Tetragonal Al5N2P2Sb from first principles

Al5N2P2Sb was modelled from In5N2P2Sb (I-4m2; itself made from InP by substitution) by replacing In by Al.

VASP relaxed the cell in r2SCAN, with PBE PAW potentials (N, Al, P, Sb), a 520 eV cutoff, Gaussian smearing of 0.1 eV. A copy was also relaxed with PBEsol (VASP) and the machine-learned potential PET-OMat-S.

Computing times, on virtual CPUs of a shared Intel Xeon server
Method | k-points | One run
r2SCAN (VASP) | 8×8×8 | 5 min on 1 CPU
PBEsol (VASP) | 8×8×8 | 2.3 min on 1 CPU
mBEEF (VASP) | 8×8×8 | 5.6 min on 1 CPU
revTPSS (VASP) | 8×8×8 | 24 min on 1 CPU
HSE06 (VASP) | 8×8×8 | 28 min on 16 CPUs
PET-OMat-S | n/a | under 1 s on 1 CPU
One run is the wall time to compute the 10-atom cell from scratch, at fixed geometry with those k-points, plus any analysis of its bands, orbitals and charges, which differs between methods. HSE06 (VASP) takes its exact exchange from every second k-point along each axis.

In a related crystal, the density of states at E_F still moved on a denser k-mesh. The formation energy's elemental references include orthorhombic P. The density of states is a broadened average over interpolated bands, and can be 20% or more from the value at the Fermi level itself.

{"space_group": "I-4m2 (No. 119)", "abc_angstrom": [3.577, 3.577, 26.416], "angles": [90, 90, 90], "sites": [["N", "4f", 0.5, 0, 0.1455], ["P", "4f", 0, 0.5, 0.0551], ["Al", "4e", 0, 0, 0.1107], ["Al", "4e", 0, 0, 0.3237], ["Al", "2b", 0, 0, 0.5], ["Sb", "2c", 0, 0.5, 0.25]]}

Method | Formation energy (eV/atom) | Volume per atom (Å³) | Bulk modulus (GPa) | Density of states at E_F (states/eV per atom)
r2SCAN | −0.630 | 16.90 | n/a | 0.15
PBEsol | −0.525 | 16.88 | n/a | 0.16
PET-OMat-S | −0.529 | 17.28 | 96 | n/a

It has no band gap in r2SCAN. It has none in HSE06 either.

At 0 K, PET-OMat-S finds no imaginary vibration in a supercell of 40 atoms.